Crystal record: Y2CuZn (P4/mmm)

This crystal was modelled from Y2AgZn (P4/mmm) by replacing Ag by Cu.

How was it computed?
Our DFT code relaxed the cell in r2SCAN, with our DFT code's soft PAW datasets, plane waves to 500 eV, Gaussian smearing of 0.1 eV. A copy was also relaxed with PBEsol (our DFT code).

Computing times, on virtual CPUs of a shared AMD EPYC server
Method | k-points | One run
r2SCAN (our DFT code) | 11×11×5 | 31 s on 1 CPU
PBEsol (our DFT code) | 11×11×5 | 18 s on 1 CPU
rSCAN (VASP) | 11×11×5 | not given
rMS-RPBEl (VASP) | 11×11×5 | not given
HSE06 (our DFT code) | 9×9×4 | 46 s on 2 CPUs
HSE12s (our DFT code) | 9×9×4 | 49 s on 2 CPUs
One run is the wall time to compute the 4-atom cell from scratch, at fixed geometry with those k-points, plus any analysis of its bands, orbitals and charges, which differs between methods.

The plasma energy is the unscreened one, from the bands' slopes on the Fermi surface, which was sampled on a fine grid of its own, and not on the k-mesh. It is not the plasmon's energy, which is shifted by transitions between bands. Among metals that have been measured, Drude fits to optical data mostly come within 10% of such values for simple and noble metals. They are up to about 40% lower for transition metals and their compounds, and lower still for strongly correlated ones. The mean over directions is a root mean square. The resistivity is only the part that phonons cause in a perfect, ordered crystal, by the Boltzmann equation with harmonic phonons and no thermal expansion. In tests, half of 74 compounds measured 1.1 to 2 times r2SCAN's value, or 1.2 to 2.1 times PBEsol's, in part from their defects. A quarter measured more, carbides often several times as much, and a few about a third less than was computed. The mean over directions is the inverse of the mean conductivity, and is near a polycrystal's value.

Where are the atoms?
The crystal is tetragonal, P4/mmm (No. 123), with a = 3.509 Å, c = 7.046 Å. Its sites are Zn 1d (1/2, 1/2, 1/2); Y 2g (0, 0, 0.242); Cu 1c (1/2, 1/2, 0).

What does the calculation predict?
Property | r2SCAN | PBEsol
Formation energy (eV/atom) | −0.319 | −0.286
Volume per atom (Å³) | 21.69 | 20.91
Resistivity from phonons at 300 K (mean over directions), in μΩ cm | 42.7 | 43.6
Drude plasma energy (mean over directions), in eV | 4.17 | 3.86

It has no band gap in r2SCAN. It has none in HSE06 or HSE12s either.

What is known of its stability?
At 0 K, r2SCAN finds no imaginary vibration in a supercell of 128 atoms.